Relaxed structures: BaZnAl3

The outermost plane of Zn on both faces of a (100) film of BaZnAl3 was replaced by Mg, Ga or Cd. The film has 30 atoms in its cell. They relaxed, at the in-plane lattice that an earlier step gave it.

A (100) film of BaZnAl3, about 13 Å thick, relaxed in PBEsol:
30
Lattice="4.4673 0 0 0 11.2133 0 0 0 24.1534" pbc="T T F"
Al 2.234 1.401 6.339
Ba 2.234 5.595 6.299
Al 2.234 9.846 6.442
Al 0 8.446 6.481
Zn 0 2.701 6.656
Al 0 6.96 8.639
Al 2.234 2.78 8.673
Al 0 4.291 8.691
Zn 2.234 8.427 8.713
Ba 0 11.203 8.699
Zn 0 2.81 10.941
Ba 2.234 5.606 10.942
Al 0 8.402 10.937
Al 2.234 1.375 10.961
Al 2.234 9.862 10.953
Ba 0 0 13.211
Al 2.234 2.796 13.217
Al 0 4.256 13.201
Al 0 6.981 13.192
Zn 2.234 8.417 13.212
Zn 0 2.821 15.44
Al 2.234 1.353 15.514
Ba 2.234 5.596 15.455
Al 0 8.387 15.48
Al 2.234 9.897 15.463
Zn 2.234 8.308 17.497
Al 2.234 2.84 17.672
Al 0 4.239 17.711
Al 0 7.008 17.815
Ba 0 11.202 17.854

A (100) film of BaZnAl3, about 13 Å thick, with Mg for the outermost Zn, relaxed in PBEsol:
30
Lattice="4.4673 0 0 0 11.2133 0 0 0 24.5555" pbc="T T F"
Al 2.234 1.157 6.521
Mg 0 2.789 6.48
Ba 2.234 5.835 6.493
Al 0 8.432 6.723
Al 2.234 9.73 6.683
Al 2.234 2.767 8.745
Al 0 4.278 8.864
Al 0 6.95 8.889
Ba 0 11.207 8.916
Zn 2.234 8.411 9.013
Al 2.234 1.416 11.133
Zn 0 2.827 11.138
Ba 2.234 5.588 11.141
Al 0 8.417 11.15
Al 2.234 9.902 11.178
Al 2.234 2.811 13.405
Al 0 4.295 13.378
Al 0 7.023 13.422
Zn 2.234 8.434 13.418
Ba 0 11.195 13.414
Zn 0 2.804 15.543
Ba 2.234 5.6 15.64
Al 2.234 1.343 15.666
Al 2.234 9.884 15.692
Al 0 8.373 15.81
Al 2.234 2.826 17.833
Al 0 4.123 17.872
Al 0 6.764 18.035
Ba 0 0.228 18.062
Mg 2.234 8.395 18.076

A (100) film of BaZnAl3, about 13 Å thick, with Ga for the outermost Zn, relaxed in PBEsol:
30
Lattice="4.4673 0 0 0 11.2133 0 0 0 24.5555" pbc="T T F"
Ba 2.234 5.552 6.497
Al 2.234 1.392 6.584
Al 2.234 9.862 6.629
Ga 0 2.784 6.749
Al 0 8.468 6.728
Ba 0 0.001 8.905
Al 2.234 2.767 8.922
Al 0 4.278 8.893
Al 0 6.946 8.85
Zn 2.234 8.437 8.901
Ba 2.234 5.602 11.132
Al 0 8.4 11.135
Al 2.234 1.35 11.173
Zn 0 2.797 11.162
Al 2.234 9.858 11.167
Al 2.234 2.793 13.421
Al 0 4.252 13.389
Al 0 6.957 13.383
Zn 2.234 8.403 13.394
Ba 0 11.209 13.424
Al 0 8.374 15.633
Al 2.234 1.34 15.705
Zn 0 2.831 15.655
Ba 2.234 5.607 15.65
Al 2.234 9.884 15.662
Al 2.234 2.861 17.828
Ga 2.234 8.391 17.807
Al 0 4.255 17.926
Al 0 6.998 17.971
Ba 0 11.159 18.058

A (100) film of BaZnAl3, about 13 Å thick, with Cd for the outermost Zn, relaxed in PBEsol:
30
Lattice="4.4673 0 0 0 11.2133 0 0 0 24.5555" pbc="T T F"
Al 2.234 1.265 6.509
Ba 2.234 5.714 6.483
Cd 0 2.764 6.63
Al 0 8.439 6.695
Al 2.234 9.781 6.652
Al 2.234 2.78 8.835
Al 0 4.3 8.892
Al 0 6.966 8.865
Ba 0 11.191 8.909
Zn 2.234 8.425 8.96
Al 2.234 1.383 11.148
Zn 0 2.813 11.139
Ba 2.234 5.601 11.14
Al 0 8.408 11.152
Al 2.234 9.876 11.171
Al 2.234 2.801 13.403
Al 0 4.27 13.385
Al 0 6.99 13.407
Zn 2.234 8.419 13.416
Ba 0 11.208 13.416
Zn 0 2.819 15.595
Ba 2.234 5.585 15.646
Al 2.234 1.359 15.691
Al 0 8.386 15.721
Al 2.234 9.907 15.663
Al 2.234 2.833 17.86
Al 0 4.174 17.903
Cd 2.234 8.371 17.925
Al 0 6.872 18.046
Ba 0 0.107 18.072
